Relaxed structures: Sn4S5Se3

The S and Se atoms of Sn4S5Se3 were arranged in different patterns on the sites that they share. All patterns used one cell of 12 atoms with 8 of these sites, and the atoms and the lattice relaxed.

Sn4S5Se3 (Cm), Cm order with 33% unlike pairs, relaxed in PBE+D3(BJ) (VASP):
{"group": "Cm", "cell": {"a": 24.408, "b": 3.734, "c": 6.461, "beta": 105.32}, "sites": [["S", "2a", 0.0654, 0.5, 0.2317], ["S", "2a", 0.0658, 0, 0.7325], ["S", "2a", 0.1829, 0, 0.5153], ["S", "2a", 0.1833, 0.5, 0.0182], ["S", "2a", 0.4416, 0, 0.7738], ["Se", "2a", 0.314, 0, 0.9788], ["Se", "2a", 0.3144, 0.5, 0.4831], ["Se", "2a", 0.4347, 0.5, 0.2686], ["Sn", "2a", 0.0034, 0, 0.0015], ["Sn", "2a", 0.0039, 0.5, 0.5054], ["Sn", "2a", 0.2447, 0.5, 0.7448], ["Sn", "2a", 0.2459, 0, 0.2463]]}

Sn4S5Se3 (Cm), Cm order with 54% unlike pairs, relaxed in PBE+D3(BJ) (VASP):
{"group": "Cm", "cell": {"a": 24.424, "b": 3.735, "c": 6.455, "beta": 105.06}, "sites": [["S", "2a", 0.0657, 0.5, 0.8997], ["S", "2a", 0.1889, 0, 0.8575], ["S", "2a", 0.1892, 0.5, 0.3533], ["S", "2a", 0.3125, 0, 0.6448], ["S", "2a", 0.4422, 0, 0.113], ["Se", "2a", 0.0726, 0, 0.4103], ["Se", "2a", 0.3202, 0.5, 0.149], ["Se", "2a", 0.4344, 0.5, 0.6073], ["Sn", "2a", 0.0033, 0.5, 0.5072], ["Sn", "2a", 0.0044, 0, 0.008], ["Sn", "2a", 0.2504, 0.5, 0.7476], ["Sn", "2a", 0.2517, 0, 0.2516]]}

Sn4S5Se3 (Cm), Cm order with 50% unlike pairs, relaxed in PBE+D3(BJ) (VASP):
{"group": "Cm", "cell": {"a": 24.439, "b": 3.735, "c": 6.456, "beta": 105.11}, "sites": [["S", "2a", 0.0583, 0.5, 0.8874], ["S", "2a", 0.1872, 0.5, 0.3562], ["S", "2a", 0.3107, 0.5, 0.1445], ["S", "2a", 0.3111, 0, 0.644], ["S", "2a", 0.4343, 0.5, 0.5989], ["Se", "2a", 0.0651, 0, 0.3935], ["Se", "2a", 0.1802, 0, 0.8487], ["Se", "2a", 0.4275, 0, 0.092], ["Sn", "2a", 0.2488, 0, 0.2515], ["Sn", "2a", 0.2491, 0.5, 0.7484], ["Sn", "2a", 0.4962, 0, 0.4961], ["Sn", "2a", 0.4962, 0.5, 0.9895]]}

Sn4S5Se3 (Cm), Cm order with 46% unlike pairs, relaxed in PBE+D3(BJ) (VASP):
{"group": "Cm", "cell": {"a": 24.45, "b": 3.734, "c": 6.456, "beta": 104.92}, "sites": [["S", "2a", 0.0625, 0.5, 0.2259], ["S", "2a", 0.1916, 0, 0.5242], ["S", "2a", 0.3162, 0.5, 0.4851], ["S", "2a", 0.4388, 0.5, 0.2704], ["S", "2a", 0.4392, 0, 0.7705], ["Se", "2a", 0.0696, 0, 0.7301], ["Se", "2a", 0.1855, 0.5, 0.0241], ["Se", "2a", 0.3222, 0, 0.9861], ["Sn", "2a", 0.0007, 0.5, 0.4956], ["Sn", "2a", 0.0012, 0, 0.9995], ["Sn", "2a", 0.2529, 0.5, 0.7503], ["Sn", "2a", 0.255, 0, 0.2597]]}
